Crystal record: VRuNiSi3 (R3m)

VRuNiSi3 was built from WRuNiSi3 (R3m; itself made from NiSi2 by substitution) by replacing W by V.

The geometry is from r2SCAN (VASP, 500 eV cutoff) under symmetry constraints. Single-point runs followed with RPA@r2SCAN (VASP). Values from the machine-learned potential PET-OMat-S follow a separate relaxation.

Computing times, on virtual CPUs of a shared AMD EPYC server
Method | k-points | One run
r2SCAN (VASP) | 11×11×11 | not given
r2SCAN (GPAW) | 11×11×11 | 8.4 min on 8 CPUs
RPA@r2SCAN (VASP) | n/a | not given
PET-OMat-S | n/a | under 1 s on 1 CPU
One run is the wall time to compute the 6-atom cell from scratch, at fixed geometry with those k-points, plus any analysis of its bands, orbitals and charges, which differs between methods. The RPA's time for a cell covers about twenty starts of its program, on the primitive cell and several k-meshes, which count as one run.

A machine-learned potential finds that this structure, once disturbed, distorts and gains at least 17 meV per atom. The properties listed below are for a state with no moment on Ni. The RPA's numerical error is about 5 meV per atom in a crystal with a clear gap and 15 in one without, or at times three times that, so it doesn't resolve smaller differences. Its formation energies count from magnetic elements whose own energies can be 0.1 to 0.2 eV per atom off. The density of states is a broadened average over interpolated bands, and can be 20% or more from the value at the Fermi level itself.

Trigonal, R3m (No. 160, hexagonal axes), with a = 3.860 Å, c = 19.822 Å
Si 3a (0, 0, 0.3814), 3a (0, 0, 0.8739), 3a (0, 0, 0.6186)
Ni 3a (0, 0, 0.4999)
Ru 3a (0, 0, 0.0012)
V 3a (0, 0, 0.1250)

Property | r2SCAN | RPA@r2SCAN | PET-OMat-S
Formation energy (eV/atom) | −0.348 | −0.259 | −0.328
Volume per atom (Å³) | 14.21 | n/a | 14.41
Bulk modulus (GPa) | n/a | n/a | 171
Density of states at E_F (states/eV per atom) | 0.52 | n/a | n/a

It has no band gap in r2SCAN, and the states at the Fermi level are mainly V d and Ru d.

At 0 K, PET-OMat-S finds it unstable, with imaginary vibration in a supercell of 24 atoms (down to 80i cm⁻¹).